Relaxed structures: Nb2C

The crystal structure of Nb2C was changed from P-3m1 to P-31m or Pnnm. The composition was held, and the atoms and the lattice relaxed within each structure's symmetry.

Nb2C (P-3m1), relaxed in MS1 (VASP):
{"group": "P-3m1", "cell": {"a": 3.126, "c": 4.972}, "sites": [["C", "1a", 0, 0, 0], ["Nb", "2d", "1/3", "2/3", 0.2498]]}

Nb2C (P-31m), relaxed in MS1 (VASP):
{"group": "P-31m", "cell": {"a": 5.415, "c": 4.939}, "sites": [["C", "1a", 0, 0, 0], ["C", "2d", "1/3", "2/3", 0.5], ["Nb", "6k", 0, 0.3374, 0.2499]]}

Nb2C (Pnnm), relaxed in MS1 (VASP):
{"group": "Pnnm", "cell": {"a": 4.927, "b": 5.509, "c": 3.071}, "sites": [["C", "2a", 0, 0, 0], ["Nb", "4g", 0.242, 0.3462, 0]]}

Nb2C (Pnnm), relaxed in rev-vdW-DF2 (CP2K):
{"group": "Pnnm", "cell": {"a": 4.919, "b": 5.511, "c": 3.076}, "sites": [["C", "2a", 0, 0, 0], ["Nb", "4g", 0.2404, 0.3458, 0]]}
